Relaxed structures: PtTeCl2

In PtTeCl2, one Cl atom in 16 (1-fold site) was replaced by O, Se or Br. All runs used one cell of 32 atoms, in which the atoms and the lattice relaxed.

O substituting for Cl (1-fold site) in PtTeCl2 (P21/m), 1 in 16, spin-polarized, relaxed in r2SCAN+rVV10:
32
Lattice="-4.3349 0 -7.4229 -3.0826 -7.4269 7.2764 -3.0826 7.4269 7.2764" pbc="T T T"
Cl -4.636 0.939 -4.547
O -3.547 -0.928 -1.031
Te -1.823 -0.928 -0.347
Te -5.709 -2.776 0.003
Te -5.709 0.919 0.003
Te -5.855 4.663 -0.032
Pt -6.833 -4.633 1.368
Pt -6.781 -0.928 1.384
Pt -6.833 2.776 1.368
Pt -6.925 6.499 1.367
Cl -3.909 4.656 1.545
Cl -3.853 -2.831 1.679
Cl -3.853 0.974 1.679
Cl -7.681 -2.775 2.717
Cl -7.681 0.918 2.717
Cl -7.718 4.631 2.73
Cl -2.732 -4.651 4.397
Cl -2.677 -0.928 4.413
Cl -2.732 2.794 4.397
Cl -6.625 -4.619 5.495
Cl -6.581 -0.928 5.506
Cl -6.625 2.763 5.495
Pt -3.741 -6.475 5.675
Pt -3.608 -2.777 5.718
Pt -3.608 0.92 5.718
Pt -3.741 4.618 5.675
Te -4.702 -4.607 7.105
Te -4.659 -0.928 7.109
Te -4.702 2.75 7.105
Te -8.937 0.907 7.245
Cl -6.992 0.914 8.822
Cl -5.994 -0.928 11.6

O substituting for Cl (1-fold site) in PtTeCl2 (P21/m), 1 in 16, spin-polarized, relaxed in rVV10:
32
Lattice="-4.1895 0 -7.509 -3.0832 -7.5982 7.4216 -3.0832 7.5982 7.4216" pbc="T T T"
Cl -4.393 0.952 -4.498
O -3.648 -0.95 -1.141
Te -1.929 -0.95 -0.331
Te -5.735 4.779 0.035
Te -5.577 -2.83 0.051
Te -5.577 0.93 0.051
Pt -6.671 -4.739 1.49
Pt -6.634 -0.95 1.496
Pt -6.671 2.84 1.49
Pt -6.71 6.648 1.52
Cl -3.644 4.744 1.585
Cl -3.594 -2.884 1.704
Cl -3.594 0.985 1.704
Cl -7.481 -2.836 2.885
Cl -7.481 0.937 2.885
Cl -7.476 4.746 2.924
Cl -2.783 -4.756 4.44
Cl -2.783 2.857 4.44
Cl -2.714 -0.95 4.452
Cl -6.718 -4.717 5.66
Cl -6.689 -0.95 5.654
Cl -6.718 2.818 5.66
Pt -3.778 -6.641 5.786
Pt -3.615 -2.843 5.804
Pt -3.615 0.944 5.804
Pt -3.778 4.741 5.786
Te -4.665 -0.95 7.24
Te -4.693 -4.714 7.254
Te -4.693 2.814 7.254
Te -8.818 0.919 7.457
Cl -6.727 0.955 9.007
Cl -6.096 -0.95 11.801

Se substituting for Cl (1-fold site) in PtTeCl2 (P21/m), 1 in 16, spin-polarized, relaxed in r2SCAN+rVV10:
32
Lattice="-4.5167 0 -7.3301 -3.0681 -7.4398 7.1067 -3.0681 7.4398 7.1067" pbc="T T T"
Cl -4.778 0.937 -4.45
Se -3.829 -0.93 -1.786
Te -1.821 -0.93 -0.199
Te -5.887 -2.786 -0.088
Te -5.887 0.926 -0.088
Te -5.959 4.681 -0.088
Pt -6.973 -4.658 1.296
Pt -6.945 -0.93 1.287
Pt -6.973 2.798 1.296
Pt -7 6.51 1.313
Cl -4.007 4.646 1.486
Cl -4.042 -2.84 1.601
Cl -4.042 0.98 1.601
Cl -7.847 -2.776 2.61
Cl -7.847 0.916 2.61
Cl -7.846 4.643 2.656
Cl -2.736 -4.676 4.285
Cl -2.728 -0.93 4.256
Cl -2.736 2.816 4.285
Cl -6.568 -0.93 5.322
Cl -6.618 -4.611 5.36
Cl -6.618 2.751 5.36
Pt -3.716 -6.517 5.58
Pt -3.618 -2.793 5.585
Pt -3.618 0.933 5.585
Pt -3.716 4.657 5.58
Te -4.694 -4.639 6.986
Te -4.69 -0.93 6.953
Te -9.027 0.899 7.019
Te -4.694 2.779 6.986
Cl -7.076 0.934 8.592
Cl -5.913 -0.93 11.345

Se substituting for Cl (1-fold site) in PtTeCl2 (P21/m), 1 in 16, spin-polarized, relaxed in rVV10:
32
Lattice="-4.3063 0 -7.4869 -3.1184 -7.6033 7.3777 -3.1184 7.6033 7.3777" pbc="T T T"
Cl -4.515 0.946 -4.462
Se -3.898 -0.95 -1.807
Te -1.808 -0.95 -0.235
Te -5.748 -2.841 0.037
Te -5.748 0.94 0.037
Te -5.809 4.783 0.058
Pt -6.821 -4.762 1.484
Pt -6.802 -0.95 1.468
Pt -6.821 2.861 1.484
Pt -6.828 6.653 1.513
Cl -3.735 4.747 1.6
Cl -3.764 -2.896 1.677
Cl -3.764 0.996 1.677
Cl -7.669 -2.839 2.839
Cl -7.669 0.938 2.839
Cl -7.634 4.756 2.916
Cl -2.81 -4.765 4.434
Cl -2.845 -0.95 4.393
Cl -2.81 2.864 4.434
Cl -6.782 -4.707 5.648
Cl -6.751 -0.95 5.613
Cl -6.782 2.806 5.648
Pt -3.748 -6.656 5.779
Pt -3.681 -2.853 5.787
Pt -3.681 0.952 5.787
Pt -3.748 4.755 5.779
Te -4.738 -4.747 7.236
Te -4.753 -0.95 7.205
Te -4.738 2.847 7.236
Te -8.927 0.92 7.436
Cl -6.854 0.956 8.978
Cl -6.009 -0.95 11.779

Br substituting for Cl (1-fold site) in PtTeCl2 (P21/m), 1 in 16, relaxed in r2SCAN+rVV10:
32
Lattice="-4.8042 0 -7.1634 -3.0743 -7.4278 6.8452 -3.0743 7.4278 6.8452" pbc="T T T"
Cl -5.123 0.942 -4.371
Br -3.597 -0.928 -1.9
Te -6.184 -2.788 -0.201
Te -6.184 0.931 -0.201
Te -6.18 4.643 -0.184
Te -1.668 -0.928 -0.093
Pt -7.253 -4.639 1.179
Pt -7.245 -0.928 1.174
Pt -7.253 2.782 1.179
Pt -7.256 6.499 1.189
Cl -4.287 -2.784 1.416
Cl -4.287 0.927 1.416
Cl -4.297 4.644 1.448
Cl -8.153 -2.781 2.493
Cl -8.153 0.924 2.493
Cl -8.198 4.629 2.474
Cl -2.808 -4.644 4.035
Cl -2.809 -0.928 4.031
Cl -2.808 2.787 4.035
Cl -6.654 -4.619 5.104
Cl -6.656 -0.928 5.113
Cl -6.654 2.762 5.104
Pt -3.689 -6.499 5.367
Pt -3.701 -2.785 5.355
Pt -3.701 0.928 5.355
Pt -3.689 4.642 5.367
Te -4.767 -4.64 6.732
Te -4.765 -0.928 6.733
Te -9.254 0.928 6.661
Te -4.767 2.783 6.732
Cl -7.371 0.927 8.293
Cl -5.836 -0.928 10.911

Br substituting for Cl (1-fold site) in PtTeCl2 (P21/m), 1 in 16, relaxed in rVV10:
32
Lattice="-4.6583 0 -7.3523 -3.0603 -7.5917 7.079 -3.0603 7.5917 7.079" pbc="T T T"
Cl -5.003 0.962 -4.485
Br -3.672 -0.949 -1.951
Te -6.02 -2.849 -0.127
Te -1.673 -0.949 -0.122
Te -6.02 0.952 -0.127
Te -6.01 4.745 -0.11
Pt -7.104 -4.741 1.283
Pt -7.098 -0.949 1.279
Pt -7.104 2.843 1.283
Pt -7.104 6.643 1.292
Cl -4.039 -2.844 1.496
Cl -4.039 0.946 1.496
Cl -4.042 4.746 1.529
Cl -8.012 -2.843 2.62
Cl -8.012 0.945 2.62
Cl -8.063 4.731 2.594
Cl -2.777 -4.744 4.188
Cl -2.787 -0.949 4.18
Cl -2.777 2.846 4.188
Cl -6.731 -4.726 5.304
Cl -6.731 -0.949 5.31
Cl -6.731 2.828 5.304
Pt -3.661 -6.641 5.544
Pt -3.679 -2.846 5.533
Pt -3.679 0.949 5.533
Pt -3.661 4.744 5.544
Te -4.76 -4.744 6.939
Te -4.761 -0.949 6.941
Te -4.76 2.846 6.939
Te -9.07 0.949 6.969
Cl -7.102 0.948 8.608
Cl -5.785 -0.949 11.3
